Computed properties of TlGaAl2Sb4 (P-4m2)

This crystal was built from InGaAl2Sb4 (P-4m2; itself made from InAlSb2 by substitution) by replacing In by Tl.

How was it computed?
The DFT code relaxed the cell in PBE, with the DFT code's soft PAW datasets, plane waves to 420 eV, Gaussian smearing of 0.1 eV. That geometry also served for the hybrid HSE06. A copy was also relaxed with the machine-learned potential PET-OMat-S and r2SCAN.

Computing times, on virtual CPUs of a shared Intel Xeon (Granite Rapids) server
Method | k-points | One run
PBE | 9×9×3 | 1.9 min on 1 CPU
r2SCAN | 9×9×3 | 2 min on 1 CPU
HSE06 | 5×5×2 | 2.7 min on 4 CPUs
PET-OMat-S | n/a | under 1 s on 1 CPU
One run is the wall time to compute the 8-atom cell from scratch, at fixed geometry with those k-points, plus any analysis of its bands, orbitals and charges, which differs between methods.

Spin-orbit coupling is left out of the properties listed below, though the crystal holds Tl.

What does the calculation predict?
Property | Method and value
Band gap (eV) | PBE gives 0.00, HSE06 gives 0.41, r2SCAN gives 0.29
Formation energy (eV/atom) | PBE gives −0.075, PET-OMat-S gives −0.060, r2SCAN gives −0.153
Volume per atom (Å³) | PBE gives 32.13, PET-OMat-S gives 32.22, r2SCAN gives 31.09
Bulk modulus (GPa) | PBE gives 42, PET-OMat-S gives 41
Shear modulus (GPa) | PBE gives 24, PET-OMat-S gives 23
Highest TO phonon at Γ (cm⁻¹) | PBE gives 307, PET-OMat-S gives 309

It has no band gap in PBE.

What is known of its stability?
At 0 K, PBE finds no imaginary vibration at the zone centre.

Where are the atoms?
The crystal is tetragonal, P-4m2 (No. 115), with a = 4.485 Å, c = 12.777 Å. Its sites are Al 2e (0, 0, 0.2604); Ga 1c (1/2, 1/2, 1/2); Tl 1b (1/2, 1/2, 0); Sb 2g (1/2, 0, 0.1425), 2g (0, 1/2, 0.3802). Al has 4 Sb at 2.70 to 2.71 Å; Tl has 4 Sb at 2.89 Å; Ga has 4 Sb at 2.72 Å.